Relaxed structures: Ba2NbMoO6

In Ba2NbMoO6, one Mo atom in 4 was replaced by Sc, Cr or Ga. All runs used one cell of 40 atoms, in which the atoms and the lattice relaxed.

Ba2NbMoO6 (Fm-3m), spin-polarized, relaxed in r2SCAN:
{"group": "Fm-3m", "cell": {"a": 8.206}, "sites": [["Ba", "8c", 0.25, 0.25, 0.25], ["Mo", "4b", 0, 0, 0.5], ["Nb", "4a", 0, 0, 0], ["O", "24e", 0, 0, 0.2443]]}

Ba2NbMoO6 (Fm-3m), spin-polarized, relaxed in r2SCAN+rVV10:
{"group": "Fm-3m", "cell": {"a": 8.179}, "sites": [["Ba", "8c", 0.25, 0.25, 0.25], ["Mo", "4b", 0, 0, 0.5], ["Nb", "4a", 0, 0, 0], ["O", "24e", 0, 0, 0.2447]]}

Ba2NbMoO6 (Fm-3m), spin-polarized, relaxed in HSE06:
{"group": "Fm-3m", "cell": {"a": 8.183}, "sites": [["Ba", "8c", 0.25, 0.25, 0.25], ["Mo", "4b", 0, 0, 0.5], ["Nb", "4a", 0, 0, 0], ["O", "24e", 0, 0, 0.2429]]}

Sc substituting for Mo in Ba2NbMoO6 (Fm-3m), 1 in 4, spin-polarized, relaxed in r2SCAN:
{"group": "Pm-3m", "cell": {"a": 8.211}, "sites": [["Ba", "8g", 0.2501, 0.2501, 0.2501], ["Mo", "3d", 0, 0, 0.5], ["Nb", "1a", 0, 0, 0], ["Nb", "3c", 0, 0.5, 0.5], ["O", "6e", 0, 0, 0.2442], ["O", "6f", 0.2434, 0.5, 0.5], ["O", "12h", 0, 0.2556, 0.5], ["Sc", "1b", 0.5, 0.5, 0.5]]}

Sc substituting for Mo in Ba2NbMoO6 (Fm-3m), 1 in 4, spin-polarized, relaxed in PBEsol (doubtful):
{"group": "Pm-3m", "cell": {"a": 8.116}, "sites": [["Ba", "8g", 0.2508, 0.2508, 0.2508], ["Mo", "3d", 0, 0, 0.5], ["Nb", "1a", 0, 0, 0], ["Nb", "3c", 0, 0.5, 0.5], ["O", "6e", 0, 0, 0.2502], ["O", "6f", 0.2444, 0.5, 0.5], ["O", "12h", 0, 0.2509, 0.5], ["Sc", "1b", 0.5, 0.5, 0.5]]}

Sc substituting for Mo in Ba2NbMoO6 (Fm-3m), 1 in 4, spin-polarized, relaxed in r2SCAN+rVV10:
{"group": "Pm-3m", "cell": {"a": 8.184}, "sites": [["Ba", "8g", 0.2501, 0.2501, 0.2501], ["Mo", "3d", 0, 0, 0.5], ["Nb", "1a", 0, 0, 0], ["Nb", "3c", 0, 0.5, 0.5], ["O", "6e", 0, 0, 0.2447], ["O", "6f", 0.2436, 0.5, 0.5], ["O", "12h", 0, 0.2553, 0.5], ["Sc", "1b", 0.5, 0.5, 0.5]]}

Sc substituting for Mo in Ba2NbMoO6 (Fm-3m), 1 in 4, spin-polarized, relaxed in HSE06:
{"group": "Pm-3m", "cell": {"a": 8.188}, "sites": [["Ba", "8g", 0.2498, 0.2498, 0.2498], ["Mo", "3d", 0, 0, 0.5], ["Nb", "1a", 0, 0, 0], ["Nb", "3c", 0, 0.5, 0.5], ["O", "6e", 0, 0, 0.2428], ["O", "6f", 0.2427, 0.5, 0.5], ["O", "12h", 0, 0.257, 0.5], ["Sc", "1b", 0.5, 0.5, 0.5]]}

Cr substituting for Mo in Ba2NbMoO6 (Fm-3m), 1 in 4, spin-polarized, relaxed in r2SCAN:
{"group": "Pm-3m", "cell": {"a": 8.168}, "sites": [["Ba", "8g", 0.2517, 0.2517, 0.2517], ["Cr", "1b", 0.5, 0.5, 0.5], ["Mo", "3d", 0, 0, 0.5], ["Nb", "1a", 0, 0, 0], ["Nb", "3c", 0, 0.5, 0.5], ["O", "6e", 0, 0, 0.2449], ["O", "6f", 0.2492, 0.5, 0.5], ["O", "12h", 0, 0.2559, 0.5]]}

Cr substituting for Mo in Ba2NbMoO6 (Fm-3m), 1 in 4, spin-polarized, relaxed in PBEsol (doubtful):
{"group": "Pm-3m", "cell": {"a": 8.066}, "sites": [["Ba", "8g", 0.2537, 0.2537, 0.2537], ["Cr", "1b", 0.5, 0.5, 0.5], ["Mo", "3d", 0, 0, 0.5], ["Nb", "1a", 0, 0, 0], ["Nb", "3c", 0, 0.5, 0.5], ["O", "6e", 0, 0, 0.2511], ["O", "6f", 0.2513, 0.5, 0.5], ["O", "12h", 0, 0.2509, 0.5]]}

Cr substituting for Mo in Ba2NbMoO6 (Fm-3m), 1 in 4, spin-polarized, relaxed in r2SCAN+rVV10:
{"group": "Pm-3m", "cell": {"a": 8.142}, "sites": [["Ba", "8g", 0.2518, 0.2518, 0.2518], ["Cr", "1b", 0.5, 0.5, 0.5], ["Mo", "3d", 0, 0, 0.5], ["Nb", "1a", 0, 0, 0], ["Nb", "3c", 0, 0.5, 0.5], ["O", "6e", 0, 0, 0.2453], ["O", "6f", 0.2495, 0.5, 0.5], ["O", "12h", 0, 0.2556, 0.5]]}

Cr substituting for Mo in Ba2NbMoO6 (Fm-3m), 1 in 4, spin-polarized, relaxed in HSE06:
{"group": "Pm-3m", "cell": {"a": 8.146}, "sites": [["Ba", "8g", 0.2516, 0.2516, 0.2516], ["Cr", "1b", 0.5, 0.5, 0.5], ["Mo", "3d", 0, 0, 0.5], ["Nb", "1a", 0, 0, 0], ["Nb", "3c", 0, 0.5, 0.5], ["O", "6e", 0, 0, 0.2435], ["O", "6f", 0.2483, 0.5, 0.5], ["O", "12h", 0, 0.2574, 0.5]]}

Ga substituting for Mo in Ba2NbMoO6 (Fm-3m), 1 in 4, spin-polarized, relaxed in r2SCAN:
{"group": "Pm-3m", "cell": {"a": 8.17}, "sites": [["Ba", "8g", 0.2516, 0.2516, 0.2516], ["Ga", "1b", 0.5, 0.5, 0.5], ["Mo", "3d", 0, 0, 0.5], ["Nb", "1a", 0, 0, 0], ["Nb", "3c", 0, 0.5, 0.5], ["O", "6e", 0, 0, 0.2449], ["O", "6f", 0.2491, 0.5, 0.5], ["O", "12h", 0, 0.2559, 0.5]]}

Ga substituting for Mo in Ba2NbMoO6 (Fm-3m), 1 in 4, spin-polarized, relaxed in PBEsol (doubtful):
{"group": "Pm-3m", "cell": {"a": 8.081}, "sites": [["Ba", "8g", 0.2521, 0.2521, 0.2521], ["Ga", "1b", 0.5, 0.5, 0.5], ["Mo", "3d", 0, 0, 0.5], ["Nb", "1a", 0, 0, 0], ["Nb", "3c", 0, 0.5, 0.5], ["O", "6e", 0, 0, 0.2504], ["O", "6f", 0.2499, 0.5, 0.5], ["O", "12h", 0, 0.2515, 0.5]]}

Ga substituting for Mo in Ba2NbMoO6 (Fm-3m), 1 in 4, spin-polarized, relaxed in r2SCAN+rVV10:
{"group": "Pm-3m", "cell": {"a": 8.143}, "sites": [["Ba", "8g", 0.2516, 0.2516, 0.2516], ["Ga", "1b", 0.5, 0.5, 0.5], ["Mo", "3d", 0, 0, 0.5], ["Nb", "1a", 0, 0, 0], ["Nb", "3c", 0, 0.5, 0.5], ["O", "6e", 0, 0, 0.2453], ["O", "6f", 0.2494, 0.5, 0.5], ["O", "12h", 0, 0.2555, 0.5]]}

Ga substituting for Mo in Ba2NbMoO6 (Fm-3m), 1 in 4, spin-polarized, relaxed in HSE06:
{"group": "Pm-3m", "cell": {"a": 8.148}, "sites": [["Ba", "8g", 0.2515, 0.2515, 0.2515], ["Ga", "1b", 0.5, 0.5, 0.5], ["Mo", "3d", 0, 0, 0.5], ["Nb", "1a", 0, 0, 0], ["Nb", "3c", 0, 0.5, 0.5], ["O", "6e", 0, 0, 0.2434], ["O", "6f", 0.2481, 0.5, 0.5], ["O", "12h", 0, 0.2574, 0.5]]}
